MgY2Te4 (C2/m)

The starting structure is a calculated one from the Alexandria database (agm003463030).

How was it computed?
We optimised the atoms and lattice with plane-wave HSE06 in our DFT code, keeping the symmetry. For comparison we relaxed it with r2SCAN (our DFT code) and the machine-learned potential PET-OMat-S.

Computing times, on virtual CPUs of a shared AMD EPYC server
Method | k-points | One run
HSE06 (our DFT code) | 6×4×6 | 58 s on 4 CPUs
HSE06 (VASP) | 4×2×4 | not given
r2SCAN (our DFT code) | 6×4×6 | 69 s on 1 CPU
SCAN+rVV10 (VASP) | 6×4×6 | not given
rSCAN (VASP) | 6×4×6 | not given
PET-OMat-S | n/a | under 1 s on 1 CPU
One run is the wall time to compute the 7-atom cell from scratch, at fixed geometry with those k-points, plus any analysis of its bands, orbitals and charges, which differs between methods. Semilocal runs correct the energies, forces and stresses of HSE06 (VASP) for a coarse k-mesh, and a single run's time leaves them out.

Spin-orbit coupling is left out of the properties listed below, though the crystal holds Te.

What does the calculation predict?
Band gap (eV): HSE06 gives 1.62, r2SCAN gives 1.34
Formation energy (eV/atom): HSE06 gives −1.495, r2SCAN gives −1.501, PET-OMat-S gives −1.267
Volume per atom (Å³): HSE06 gives 32.36, r2SCAN gives 32.61, PET-OMat-S gives 32.78
Bulk modulus (GPa): PET-OMat-S gives 32
Harmonic-mean hole mass (m_e): r2SCAN gives 0.40
Shear modulus (GPa): PET-OMat-S gives 17

In HSE06 the gap is indirect; the valence edge is mainly Te p. PBEsol in our DFT code disagrees on the band gap, giving 0.75 eV. LDA in the program VASP disagrees on the band gap, giving 0.87 eV.

What is known of its stability?
At 0 K, PBEsol in our DFT code finds no imaginary vibration at the zone centre.

Where are the atoms?
The crystal is monoclinic (C2/m). Its primitive cell in extended XYZ format, in Å:
7
Lattice="0 4.3148 0 -3.5471 0 6.6611 7.8884 -2.1574 -0.0153" pbc="T T T"
Mg 0 0 0
Y 3.167 0 1.832
Y 1.175 2.157 4.813
Te 0.277 0 2.897
Te 4.064 2.157 3.749
Te 5.775 0 0.165
Te -1.433 2.157 6.481

Y has 6 Te at 3.02 to 3.13 Å; Mg has 6 Te at 2.91 to 3.03 Å.